Relaxed structures: BiAlO3

Films of BiAlO3 were cut with (001) or (100) faces. Each has the bulk's composition, and bare surfaces. Indices refer to the conventional cell of the ordered crystal (C2/m). The in-plane lattice was held at the bulk's, and all atoms relaxed.

The (001) surface of BiAlO3 (C2/m), 13.5 Å film, relaxed in PBE (VASP):
20
Lattice="6.3587 -0.0001 0 -0.7667 3.0271 0 0 0 24.1485" pbc="T T F"
O 1.87 0.474 6.574
Bi 3.543 2.508 6.556
O 5.367 1.359 7.07
Al 0.791 1.811 7.584
O 2.606 2.271 8.497
O 0.933 0.236 8.861
Al 2.627 0.665 9.724
O 4.332 1.097 10.398
O 1.693 2.039 10.821
Bi 5.369 2.97 10.837
O 0.074 0.019 13.327
Bi 1.991 2.115 13.312
O 3.794 0.961 13.751
Al 5.499 1.393 14.425
O 0.834 1.822 15.288
O 4.753 2.815 15.652
Al 0.977 0.247 16.565
O 2.76 0.699 17.078
O -0.103 1.585 17.575
Bi 3.816 2.577 17.593

The (100) surface of BiAlO3 (C2/m), 11.8 Å film, relaxed in PBE (VASP):
20
Lattice="3.1227 0 0 0 7.0365 0 0 0 24.5228" pbc="T T F"
O 1.561 6.695 7.24
Bi 0 5.221 7.843
O 0 2.023 8.237
Al 1.561 1.05 8.453
O 0 6.672 9.399
O 1.561 4.048 9.472
Al 0 2.9 9.982
O 1.561 1.631 10.296
Bi 1.561 6.69 11.283
O 0 3.399 11.775
O 0 0.181 12.748
Bi 1.561 3.926 13.24
O 1.561 1.949 14.227
Al 0 0.68 14.541
O 0 3.945 15.124
O 1.561 6.569 15.051
Al 1.561 2.53 16.07
O 0 1.557 16.286
Bi 0 5.396 16.68
O 1.561 3.921 17.283
